Hexagonal Sr2Hg2CTe from first principles

This crystal was derived from Ca2Hg2CSe (P-6; itself made from CaAgP by substitution) by replacing Se by Te, then replacing Ca by Sr.

How was it computed?
We optimised the atoms and lattice with plane-wave PBE in VASP, keeping the symmetry. We then ran r2SCAN+rVV10 (VASP) on the result. For comparison we relaxed it with the machine-learned potential MACE-MPA-0.

Computing times, on virtual CPUs of a shared server
Method | k-points | One run
PBE (VASP) | 5×5×4 | 3.3 min on 8 CPUs
r2SCAN+rVV10 (VASP) | 5×5×4 | 7.6 min on 8 CPUs
MACE-MPA-0 | n/a | under 1 s on 1 CPU
One run is the wall time to compute the 18-atom cell from scratch, at fixed geometry with those k-points, plus any analysis of its bands, orbitals and charges, which differs between methods.

A machine-learned potential finds that this structure, once disturbed, distorts and gains at least 159 meV per atom. The density of states is a broadened average over interpolated bands, and can be 20% or more from the value at the Fermi level itself. The formation energy's elemental references include diamond-cubic C.

What does the calculation predict?
Property | Method and value
Formation energy (eV/atom) | PBE gives −0.050, MACE-MPA-0 gives −0.080
Volume per atom (Å³) | PBE gives 27.43, MACE-MPA-0 gives 27.02
Density of states within 0.4 eV of E_F (states/eV per atom) | PBE gives 0.28, r2SCAN+rVV10 gives 0.24

It has no band gap in PBE.

What is known of its stability?
At 0 K, MACE-MPA-0 finds it unstable, with imaginary vibration at the zone centre (down to 135i cm⁻¹).

Where are the atoms?
The crystal is hexagonal (P-6). Its primitive cell in POSCAR format:
Sr2Hg2CTe
1.0
8.014 0 0
-4.007 6.9403 0
0 0 8.8764
C Sr Te Hg
3 6 3 6
Direct
0 0 0.3421
0 0 0.6579
0.3333 0.6667 0.5
0.6196 0.9814 0.2603
0.3617 0.3804 0.2603
0.0186 0.6383 0.2603
0.6196 0.9814 0.7397
0.3617 0.3804 0.7397
0.0186 0.6383 0.7397
0.3333 0.6667 0
0.6667 0.3333 0
0.6667 0.3333 0.5
0.2206 0.0073 0
0.7867 0.7794 0
0.9927 0.2133 0
0.2362 0.9697 0.5
0.7335 0.7638 0.5
0.0303 0.2665 0.5